Relaxed structures: Ca2Ta2O7

In Ca2Ta2O7, one Ca atom in 8 was replaced by Na or Bi. All runs used one cell of 44 atoms, in which the atoms and the lattice relaxed.

Ca2Ta2O7 (Fd-3m), relaxed in r2SCAN:
{"group": "Fd-3m", "origin": 2, "cell": {"a": 10.432}, "sites": [["Ca", "16d", 0, 0, 0.5], ["O", "8b", 0.125, 0.125, 0.625], ["O", "48f", 0.0674, 0.375, 0.375], ["Ta", "16c", 0, 0, 0]]}

Na substituting for Ca in Ca2Ta2O7 (Fd-3m), 1 in 8, spin-polarized, relaxed in r2SCAN:
{"group": "P2/m", "cell": {"a": 7.368, "b": 7.39, "c": 10.428, "beta": 90.04}, "sites": [["Ca", "1a", 0, 0, 0], ["Ca", "1f", 0, 0.5, 0.5], ["Ca", "1h", 0.5, 0.5, 0.5], ["Ca", "4o", 0.2523, 0.2541, 0.749], ["Na", "1d", 0.5, 0, 0], ["O", "2m", 0.2352, 0, 0.8737], ["O", "2m", 0.2441, 0, 0.1861], ["O", "2m", 0.2505, 0, 0.5688], ["O", "2n", 0.2477, 0.5, 0.3194], ["O", "2n", 0.2497, 0.5, 0.9317], ["O", "2n", 0.2507, 0.5, 0.6258], ["O", "4o", 0.0568, 0.1934, 0.3758], ["O", "4o", 0.0568, 0.3076, 0.1248], ["O", "4o", 0.4428, 0.3113, 0.1275], ["O", "4o", 0.4436, 0.1927, 0.3751], ["Ta", "1b", 0, 0.5, 0], ["Ta", "1c", 0, 0, 0.5], ["Ta", "1e", 0.5, 0.5, 0], ["Ta", "1g", 0.5, 0, 0.5], ["Ta", "4o", 0.2503, 0.25, 0.2495]]}

Na substituting for Ca in Ca2Ta2O7 (Fd-3m), 1 in 8, spin-polarized, relaxed in PBEsol:
{"group": "P2/m", "cell": {"a": 7.357, "b": 7.374, "c": 10.409, "beta": 90.05}, "sites": [["Ca", "1a", 0, 0, 0], ["Ca", "1f", 0, 0.5, 0.5], ["Ca", "1h", 0.5, 0.5, 0.5], ["Ca", "4o", 0.2531, 0.2517, 0.7501], ["Na", "1d", 0.5, 0, 0], ["O", "2m", 0.2341, 0, 0.8717], ["O", "2m", 0.2443, 0, 0.1868], ["O", "2m", 0.2505, 0, 0.5689], ["O", "2n", 0.2477, 0.5, 0.321], ["O", "2n", 0.2497, 0.5, 0.9312], ["O", "2n", 0.251, 0.5, 0.6262], ["O", "4o", 0.0561, 0.1942, 0.376], ["O", "4o", 0.0569, 0.3075, 0.1249], ["O", "4o", 0.4427, 0.3113, 0.1277], ["O", "4o", 0.4441, 0.1935, 0.3753], ["Ta", "1b", 0, 0.5, 0], ["Ta", "1c", 0, 0, 0.5], ["Ta", "1e", 0.5, 0.5, 0], ["Ta", "1g", 0.5, 0, 0.5], ["Ta", "4o", 0.25, 0.2502, 0.2497]]}

Na substituting for Ca in Ca2Ta2O7 (Fd-3m), 1 in 8, spin-polarized, relaxed in r2SCAN+D3(BJ)-ATM:
{"group": "P2/m", "cell": {"a": 7.353, "b": 7.375, "c": 10.407, "beta": 90.04}, "sites": [["Ca", "1a", 0, 0, 0], ["Ca", "1f", 0, 0.5, 0.5], ["Ca", "1h", 0.5, 0.5, 0.5], ["Ca", "4o", 0.2526, 0.2541, 0.7491], ["Na", "1d", 0.5, 0, 0], ["O", "2m", 0.2356, 0, 0.8739], ["O", "2m", 0.2441, 0, 0.1857], ["O", "2m", 0.2505, 0, 0.5692], ["O", "2n", 0.2477, 0.5, 0.3197], ["O", "2n", 0.2497, 0.5, 0.9314], ["O", "2n", 0.2507, 0.5, 0.6258], ["O", "4o", 0.0564, 0.3072, 0.1248], ["O", "4o", 0.0565, 0.1938, 0.3758], ["O", "4o", 0.4433, 0.3108, 0.1275], ["O", "4o", 0.4439, 0.1931, 0.3751], ["Ta", "1b", 0, 0.5, 0], ["Ta", "1c", 0, 0, 0.5], ["Ta", "1e", 0.5, 0.5, 0], ["Ta", "1g", 0.5, 0, 0.5], ["Ta", "4o", 0.2503, 0.25, 0.2494]]}

Bi substituting for Ca in Ca2Ta2O7 (Fd-3m), 1 in 8, spin-polarized, relaxed in r2SCAN:
{"group": "P2/m", "cell": {"a": 7.387, "b": 7.392, "c": 10.466, "beta": 90.27}, "sites": [["Bi", "1d", 0.5, 0, 0], ["Ca", "1a", 0, 0, 0], ["Ca", "1f", 0, 0.5, 0.5], ["Ca", "1h", 0.5, 0.5, 0.5], ["Ca", "4o", 0.2507, 0.2533, 0.747], ["O", "2m", 0.2486, 0, 0.8732], ["O", "2m", 0.2506, 0, 0.5674], ["O", "2m", 0.2577, 0, 0.1758], ["O", "2n", 0.2495, 0.5, 0.932], ["O", "2n", 0.2496, 0.5, 0.6234], ["O", "2n", 0.2553, 0.5, 0.3141], ["O", "4o", 0.0568, 0.1913, 0.373], ["O", "4o", 0.0569, 0.3068, 0.1246], ["O", "4o", 0.4428, 0.1924, 0.375], ["O", "4o", 0.4441, 0.3047, 0.1237], ["Ta", "1b", 0, 0.5, 0], ["Ta", "1c", 0, 0, 0.5], ["Ta", "1e", 0.5, 0.5, 0], ["Ta", "1g", 0.5, 0, 0.5], ["Ta", "4o", 0.2477, 0.2498, 0.2516]]}

Bi substituting for Ca in Ca2Ta2O7 (Fd-3m), 1 in 8, spin-polarized, relaxed in PBEsol:
{"group": "P2/m", "cell": {"a": 7.371, "b": 7.367, "c": 10.448, "beta": 90.3}, "sites": [["Bi", "1c", 0, 0, 0.5], ["Ca", "1b", 0, 0.5, 0], ["Ca", "1e", 0.5, 0.5, 0], ["Ca", "1g", 0.5, 0, 0.5], ["Ca", "4o", 0.2493, 0.2533, 0.7531], ["O", "2m", 0.2416, 0, 0.3253], ["O", "2m", 0.2493, 0, 0.9323], ["O", "2m", 0.2524, 0, 0.6274], ["O", "2n", 0.2448, 0.5, 0.1857], ["O", "2n", 0.2504, 0.5, 0.8768], ["O", "2n", 0.2505, 0.5, 0.5686], ["O", "4o", 0.0559, 0.304, 0.3764], ["O", "4o", 0.0566, 0.1931, 0.125], ["O", "4o", 0.4435, 0.3063, 0.3754], ["O", "4o", 0.444, 0.1912, 0.127], ["Ta", "1a", 0, 0, 0], ["Ta", "1d", 0.5, 0, 0], ["Ta", "1f", 0, 0.5, 0.5], ["Ta", "1h", 0.5, 0.5, 0.5], ["Ta", "4o", 0.2522, 0.2494, 0.2485]]}

Bi substituting for Ca in Ca2Ta2O7 (Fd-3m), 1 in 8, spin-polarized, relaxed in r2SCAN+D3(BJ)-ATM:
{"group": "P2/m", "cell": {"a": 7.372, "b": 7.376, "c": 10.445, "beta": 90.28}, "sites": [["Bi", "1d", 0.5, 0, 0], ["Ca", "1a", 0, 0, 0], ["Ca", "1f", 0, 0.5, 0.5], ["Ca", "1h", 0.5, 0.5, 0.5], ["Ca", "4o", 0.2507, 0.2533, 0.7471], ["O", "2m", 0.2483, 0, 0.873], ["O", "2m", 0.2507, 0, 0.5677], ["O", "2m", 0.2579, 0, 0.1754], ["O", "2n", 0.2495, 0.5, 0.9316], ["O", "2n", 0.2496, 0.5, 0.6233], ["O", "2n", 0.2555, 0.5, 0.3144], ["O", "4o", 0.0563, 0.1916, 0.3729], ["O", "4o", 0.0566, 0.3064, 0.1246], ["O", "4o", 0.4432, 0.1928, 0.375], ["O", "4o", 0.4443, 0.3043, 0.1237], ["Ta", "1b", 0, 0.5, 0], ["Ta", "1c", 0, 0, 0.5], ["Ta", "1e", 0.5, 0.5, 0], ["Ta", "1g", 0.5, 0, 0.5], ["Ta", "4o", 0.2476, 0.2497, 0.2516]]}
